Relaxed structures: ZrO2

In ZrO2, every Zr atom was replaced by Ti, Sn or Hf. Each began in the structure of ZrO2, and the atoms and the lattice relaxed within its symmetry.

TiO2 (P42/nmc), unstable to distortion according to a learned potential, relaxed in PBEsol (VASP):
{"group": "P4_2/nmc", "origin": 2, "cell": {"a": 3.366, "c": 5.12}, "sites": [["O", "4d", 0.25, 0.25, 0.0817], ["Ti", "2b", 0.25, 0.75, 0.75]]}

TiO2 (P42/nmc), unstable to distortion according to a learned potential, relaxed in LDA (ABINIT):
{"group": "P4_2/nmc", "origin": 2, "cell": {"a": 3.334, "c": 5.01}, "sites": [["O", "4d", 0.25, 0.25, 0.0772], ["Ti", "2b", 0.25, 0.75, 0.75]]}

TiO2 (P42/nmc), unstable to distortion according to a learned potential, relaxed in AM05 (SIESTA):
{"group": "P4_2/nmc", "origin": 2, "cell": {"a": 3.368, "c": 5.131}, "sites": [["O", "4d", 0.25, 0.25, 0.0823], ["Ti", "2b", 0.25, 0.75, 0.75]]}

SnO2 (P42/nmc), unstable to distortion according to a learned potential, relaxed in PBEsol (VASP):
{"group": "P4_2/nmc", "origin": 2, "cell": {"a": 3.562, "c": 5.394}, "sites": [["O", "4d", 0.25, 0.25, 0.0668], ["Sn", "2b", 0.25, 0.75, 0.75]]}

SnO2 (P42/nmc), unstable to distortion according to a learned potential, relaxed in r2SCAN (VASP):
{"group": "P4_2/nmc", "origin": 2, "cell": {"a": 3.547, "c": 5.384}, "sites": [["O", "4d", 0.25, 0.25, 0.0696], ["Sn", "2b", 0.25, 0.75, 0.75]]}

SnO2 (P42/nmc), unstable to distortion according to a learned potential, relaxed in AM05 (SIESTA):
{"group": "P4_2/nmc", "origin": 2, "cell": {"a": 3.599, "c": 5.38}, "sites": [["O", "4d", 0.25, 0.25, 0.0585], ["Sn", "2b", 0.25, 0.75, 0.75]]}

HfO2 (P42/nmc), relaxed in AM05 (SIESTA):
{"group": "P4_2/nmc", "origin": 2, "cell": {"a": 3.565, "c": 5.162}, "sites": [["Hf", "2b", 0.25, 0.75, 0.75], ["O", "4d", 0.25, 0.25, 0.0493]]}

SnO2 (P42/nmc), held on the lattice of ZrO2, relaxed in PBEsol (VASP):
{"group": "P4_2/nmc", "origin": 2, "cell": {"a": 3.587, "c": 5.176}, "sites": [["O", "4d", 0.25, 0.25, 0.0582], ["Sn", "2b", 0.25, 0.75, 0.75]]}

SnO2 (P42/nmc), held on the lattice of ZrO2, relaxed in LDA (ABINIT):
{"group": "P4_2/nmc", "origin": 2, "cell": {"a": 3.556, "c": 5.108}, "sites": [["O", "4d", 0.25, 0.25, 0.0563], ["Sn", "2b", 0.25, 0.75, 0.75]]}

SnO2 (P42/nmc), held on the lattice of ZrO2, relaxed in r2SCAN (VASP):
{"group": "P4_2/nmc", "origin": 2, "cell": {"a": 3.603, "c": 5.221}, "sites": [["O", "4d", 0.25, 0.25, 0.0648], ["Sn", "2b", 0.25, 0.75, 0.75]]}

SnO2 (P42/nmc), held on the lattice of ZrO2, relaxed in AM05 (SIESTA):
{"group": "P4_2/nmc", "origin": 2, "cell": {"a": 3.596, "c": 5.194}, "sites": [["O", "4d", 0.25, 0.25, 0.0496], ["Sn", "2b", 0.25, 0.75, 0.75]]}
